Cubic K2SBr6 from first principles

K2SBr6 was derived from K2SCl6 (Fm-3m) by replacing Cl by Br.

Method
HSE06: hybrid DFT (VASP), gave the structure
r2SCAN: meta-GGA DFT (VASP), relaxed for itself
PET-MAD-S 1.6: machine-learned potential, relaxed for itself

Computing times, on virtual CPUs of a shared Intel Xeon server
Method | k-points | One run
HSE06 (VASP) | 3×3×3 | not given
r2SCAN (VASP) | 5×5×5 | not given
rSCAN (Quantum ESPRESSO) | 5×5×5 | 11 min on 2 CPUs
HLE17 (VASP) | 5×5×5 | not given
B3PW91 (PySCF) | 3×3×3 | not given
PET-MAD-S 1.6 | n/a | under 1 s on 1 CPU
One run is the wall time to compute the 9-atom cell from scratch, at fixed geometry with those k-points, plus any analysis of its bands, orbitals and charges, which differs between methods. Semilocal runs correct the energies, forces and stresses of HSE06 (VASP) for a coarse k-mesh, and a single run's time leaves them out.

A machine-learned potential finds that this structure, once disturbed, distorts and gains at least 6 meV per atom. The formation energy's elemental references include the Br2 molecule and the S8 molecule. The HSE06 k-mesh is coarse, which can put its gap about 0.05 eV off.

Structure
The crystal is cubic (Fm-3m). Its primitive cell in extended XYZ format, in Å:
9
Lattice="0 5.214 5.214 5.214 0 5.214 5.214 5.214 0" pbc="T T T"
S 0 0 0
Br 2.474 5.214 5.214
Br 7.954 5.214 5.214
Br 5.214 2.474 5.214
Br 5.214 7.954 5.214
Br 5.214 5.214 2.474
Br 5.214 5.214 7.954
K 2.607 2.607 2.607
K 7.821 7.821 7.821

S has 6 Br at 2.47 Å.

Properties
Property | HSE06 | r2SCAN | PET-MAD-S 1.6
Band gap (eV) | 2.23 | 1.49 | n/a
Formation energy (eV/atom) | −0.836 | −1.015 | −1.030
Volume per atom (Å³) | 31.50 | 30.66 | 30.57
Bulk modulus (GPa) | n/a | n/a | 15
Harmonic-mean electron mass (m_e) | n/a | 0.339 | n/a
Shear modulus (GPa) | n/a | n/a | 7

In HSE06 the gap is indirect. HLE17 in the program VASP disagrees on the harmonic-mean electron mass, giving 0.530 m_e.

Stability
At 0 K, PBEsol in the program Quantum ESPRESSO finds a vibration that is very soft or unstable.